Relaxed structures: BaZrO2Cl2

Hydrostatic pressure was applied to BaZrO2Cl2. The atoms and the lattice relaxed at each pressure.

BaZrO2Cl2 (P4mm), at 4 GPa, relaxed in PBEsol (VASP):
{"group": "P4mm", "cell": {"a": 3.773, "c": 7.23}, "sites": [["Ba", "1b", 0.5, 0.5, 0.2039], ["Cl", "1a", 0, 0, 0.4051], ["Cl", "1b", 0.5, 0.5, 0.6417], ["O", "2c", 0, 0.5, 0.9559], ["Zr", "1a", 0, 0, 0.8375]]}

BaZrO2Cl2 (P4mm), at 8 GPa, relaxed in PBEsol (VASP):
{"group": "P4mm", "cell": {"a": 3.743, "c": 7.052}, "sites": [["Ba", "1b", 0.5, 0.5, 0.2046], ["Cl", "1a", 0, 0, 0.4132], ["Cl", "1b", 0.5, 0.5, 0.6407], ["O", "2c", 0, 0.5, 0.9553], ["Zr", "1a", 0, 0, 0.8309]]}

BaZrO2Cl2 (P4mm), at 16 GPa, relaxed in PBEsol (VASP):
{"group": "P4mm", "cell": {"a": 3.681, "c": 6.876}, "sites": [["Ba", "1b", 0.5, 0.5, 0.2058], ["Cl", "1a", 0, 0, 0.418], ["Cl", "1b", 0.5, 0.5, 0.6403], ["O", "2c", 0, 0.5, 0.9556], ["Zr", "1a", 0, 0, 0.8246]]}
